Relaxed structures: PdTeI2

Shear strain was applied to PdTeI2 between [100] and [010]. The strain is the decrease of the right angle between them, in hundredths of a radian. Only the atoms relaxed in the strained cells.

PdTeI2 (P21/m), relaxed in LDA (SIESTA) (doubtful: this method may have relaxed the cell to another structure than the given one):
{"group": "P2_1/m", "cell": {"a": 6.864, "b": 4.007, "c": 9.008, "beta": 111.74}, "sites": [["I", "2e", 0.2165, 0.75, 0.9333], ["I", "2e", 0.4671, 0.25, 0.3088], ["Pd", "2e", 0.2615, 0.25, 0.5181], ["Te", "2e", 0.0145, 0.75, 0.3438]]}

PdTeI2 (P21/m), +0.75% shear strain between [100] and [010], relaxed in r2SCAN+D3(BJ) (VASP) (doubtful: this method may have relaxed the cell to another structure than the given one):
{"group": "P-1", "cell": {"a": 4.027, "b": 7.006, "c": 9.344, "alpha": 69.08, "beta": 89.84, "gamma": 89.57}, "sites": [["I", "2i", 0.2459, 0.2927, 0.9151], ["I", "2i", 0.2502, 0.8567, 0.6865], ["Pd", "2i", 0.2508, 0.2599, 0.481], ["Te", "2i", 0.2489, 0.6573, 0.3535]]}

PdTeI2 (P21/m), +0.75% shear strain between [100] and [010], relaxed in rev-vdW-DF2 (VASP) (doubtful: this method may have relaxed the cell to another structure than the given one):
{"group": "P-1", "cell": {"a": 4.048, "b": 6.999, "c": 9.301, "alpha": 68.55, "beta": 89.84, "gamma": 89.57}, "sites": [["I", "2i", 0.2478, 0.2897, 0.9211], ["I", "2i", 0.2487, 0.8523, 0.688], ["Pd", "2i", 0.2506, 0.2585, 0.4812], ["Te", "2i", 0.2503, 0.661, 0.351]]}

PdTeI2 (P21/m), +0.75% shear strain between [100] and [010], relaxed in LDA (SIESTA) (doubtful: this method may have relaxed the cell to another structure than the given one):
{"group": "P-1", "cell": {"a": 4.007, "b": 6.864, "c": 9.011, "alpha": 68.27, "beta": 89.84, "gamma": 89.57}, "sites": [["I", "2i", 0.2483, 0.2164, 0.0669], ["I", "2i", 0.2484, 0.5329, 0.3089], ["Pd", "2i", 0.2503, 0.7386, 0.5181], ["Te", "2i", 0.2511, 0.0145, 0.6561]]}

PdTeI2 (P21/m), +1.5% shear strain between [100] and [010], relaxed in r2SCAN+D3(BJ) (VASP) (doubtful: this method may have relaxed the cell to another structure than the given one):
{"group": "P-1", "cell": {"a": 4.027, "b": 7.006, "c": 9.344, "alpha": 69.08, "beta": 89.69, "gamma": 89.14}, "sites": [["I", "2i", 0.2417, 0.2925, 0.9151], ["I", "2i", 0.2506, 0.8567, 0.6865], ["Pd", "2i", 0.2516, 0.2599, 0.481], ["Te", "2i", 0.2475, 0.6573, 0.3536]]}

PdTeI2 (P21/m), +1.5% shear strain between [100] and [010], relaxed in rev-vdW-DF2 (VASP) (doubtful: this method may have relaxed the cell to another structure than the given one):
{"group": "P-1", "cell": {"a": 4.048, "b": 6.999, "c": 9.302, "alpha": 68.55, "beta": 89.69, "gamma": 89.14}, "sites": [["I", "2i", 0.2457, 0.2897, 0.9211], ["I", "2i", 0.2474, 0.8523, 0.6881], ["Pd", "2i", 0.2512, 0.2585, 0.4812], ["Te", "2i", 0.2506, 0.661, 0.3511]]}

PdTeI2 (P21/m), +1.5% shear strain between [100] and [010], relaxed in LDA (SIESTA) (doubtful: this method may have relaxed the cell to another structure than the given one):
{"group": "P-1", "cell": {"a": 4.007, "b": 6.864, "c": 9.011, "alpha": 68.27, "beta": 89.67, "gamma": 89.14}, "sites": [["I", "2i", 0.2465, 0.2163, 0.0668], ["I", "2i", 0.2468, 0.5329, 0.3089], ["Pd", "2i", 0.2507, 0.7385, 0.5181], ["Te", "2i", 0.252, 0.0145, 0.6561]]}

PdTeI2 (P21/m), +2.25% shear strain between [100] and [010], relaxed in r2SCAN+D3(BJ) (VASP) (doubtful: this method may have relaxed the cell to another structure than the given one):
{"group": "P-1", "cell": {"a": 4.027, "b": 7.006, "c": 9.344, "alpha": 69.08, "beta": 89.53, "gamma": 88.71}, "sites": [["I", "2i", 0.2373, 0.2924, 0.9151], ["I", "2i", 0.2511, 0.8568, 0.6866], ["Pd", "2i", 0.2524, 0.2599, 0.481], ["Te", "2i", 0.2462, 0.6572, 0.3535]]}

PdTeI2 (P21/m), +2.25% shear strain between [100] and [010], relaxed in rev-vdW-DF2 (VASP) (doubtful: this method may have relaxed the cell to another structure than the given one):
{"group": "P-1", "cell": {"a": 4.048, "b": 6.999, "c": 9.302, "alpha": 68.55, "beta": 89.53, "gamma": 88.71}, "sites": [["I", "2i", 0.2435, 0.2897, 0.921], ["I", "2i", 0.246, 0.8523, 0.6881], ["Pd", "2i", 0.2519, 0.2585, 0.4812], ["Te", "2i", 0.2509, 0.661, 0.3511]]}

PdTeI2 (P21/m), +2.25% shear strain between [100] and [010], relaxed in LDA (SIESTA) (doubtful: this method may have relaxed the cell to another structure than the given one):
{"group": "P-1", "cell": {"a": 4.007, "b": 6.864, "c": 9.011, "alpha": 68.27, "beta": 89.51, "gamma": 88.71}, "sites": [["I", "2i", 0.2448, 0.2161, 0.0669], ["I", "2i", 0.2451, 0.5329, 0.3088], ["Pd", "2i", 0.251, 0.7385, 0.5181], ["Te", "2i", 0.2531, 0.0145, 0.656]]}
